Crystal record: HfSn2Se4Te2 (C2/m)

HfSn2Se4Te2 was derived from Hf3Se4Te2 (C2/m; itself made from HfSe2 by substitution) by replacing 66.7% of the Hf by Sn in an ordered pattern.

Method
We optimised the atoms and lattice with plane-wave rVV10 in our DFT code, keeping the symmetry. For comparison we relaxed it with the hybrid HSE06+D3(BJ) (our DFT code).

Computing times, on virtual CPUs of a shared AMD EPYC server
Method | k-points | One run
rVV10 (our DFT code) | 8×8×4 | 1.8 min on 1 CPU
HSE06+D3(BJ) (our DFT code) | 8×8×4 | 57 s on 12 CPUs
HSE06+D3(BJ) (VASP) | 8×8×4 | not given
One run is the wall time to compute the 9-atom cell from scratch, at fixed geometry with those k-points, plus any analysis of its bands, orbitals and charges, which differs between methods. HSE06+D3(BJ) (VASP) takes its exact exchange from every second k-point along each axis.

The cell's proportions changed by 24% as it relaxed. HSE06+D3(BJ) (our DFT code): In tests on layered crystals, this functional made a layer's own lattice about 1% too small, and put the layers about 3% too close. HSE06+D3(BJ) tends to make a metal's bands too wide and its moments too large, so a GGA is often nearer to measurement. The density of states is a broadened average over interpolated bands, and can be 20% or more from the value at the Fermi level itself. The geometry comes from the rVV10 functional, which tends to make lattice constants too large, by up to about 3%. A review of the runs doubts the volume per atom and density of states from HSE06+D3(BJ) (our DFT code), as this method may have relaxed the cell to another structure than the given one.

Structure
data_HfSn2Se4Te2
_symmetry_space_group_name_H-M 'C2/m'
_symmetry_Int_Tables_number 12
_cell_length_a 13.687
_cell_length_b 3.888
_cell_length_c 10.364
_cell_angle_alpha 90
_cell_angle_beta 101.61
_cell_angle_gamma 90
loop_
_atom_site_label
_atom_site_fract_x
_atom_site_fract_y
_atom_site_fract_z
Se1 0.1973 0 0.1135
Se2 0.4606 0 0.1675
Te1 0.1025 0 0.5266
Hf1 0 0 0
Sn1 0.6586 0 0.2874

Stability
At 0 K, rVV10 finds no imaginary vibration at the zone centre.

Properties
Property | Method and value
Formation energy (eV/atom) | rVV10 gives −0.544, HSE06+D3(BJ) gives −0.649
Volume per atom (Å³) | rVV10 gives 30.01, HSE06+D3(BJ) gives 26.09
Bulk modulus (GPa) | rVV10 gives 24
Density of states within 0.4 eV of E_F (states/eV per atom) | rVV10 gives 0.36, HSE06+D3(BJ) gives 0.22

It has no band gap in rVV10, and the states at the Fermi level are mainly Te p and Se p. It has none in HSE06+D3(BJ) either. r2SCAN+D3(BJ) in our DFT code has no result, as its relaxation didn't settle in 14 steps.